Relaxed structures: Cs2Cu2TiSe4

Hydrostatic pressure was applied to Cs2Cu2TiSe4. The atoms and the lattice relaxed at each pressure.

Cs2Cu2TiSe4 (P42/mcm), at 0.5 GPa, relaxed in PBEsol (GPAW):
{"group": "P4_2/mcm", "cell": {"a": 5.76, "c": 14.126}, "sites": [["Cs", "4i", 0.2423, 0.2423, 0], ["Cu", "4e", 0, 0.5, 0.25], ["Se", "8o", 0.2565, 0.2565, 0.3452], ["Ti", "2d", 0.5, 0.5, 0.25]]}

Cs2Cu2TiSe4 (P42/mcm), at 1 GPa, relaxed in PBEsol (GPAW):
{"group": "P4_2/mcm", "cell": {"a": 5.738, "c": 14.038}, "sites": [["Cs", "4i", 0.2422, 0.2422, 0], ["Cu", "4e", 0, 0.5, 0.25], ["Se", "8o", 0.2559, 0.2559, 0.3458], ["Ti", "2d", 0.5, 0.5, 0.25]]}

Cs2Cu2TiSe4 (P42/mcm), at 1.5 GPa, relaxed in PBEsol (GPAW):
{"group": "P4_2/mcm", "cell": {"a": 5.714, "c": 13.976}, "sites": [["Cs", "4i", 0.2423, 0.2423, 0], ["Cu", "4e", 0, 0.5, 0.25], ["Se", "8o", 0.2552, 0.2552, 0.3463], ["Ti", "2d", 0.5, 0.5, 0.25]]}

Cs2Cu2TiSe4 (P42/mcm), at 2 GPa, relaxed in PBEsol (GPAW):
{"group": "P4_2/mcm", "cell": {"a": 5.697, "c": 13.885}, "sites": [["Cs", "4i", 0.2421, 0.2421, 0], ["Cu", "4e", 0, 0.5, 0.25], ["Se", "8o", 0.2547, 0.2547, 0.3469], ["Ti", "2d", 0.5, 0.5, 0.25]]}
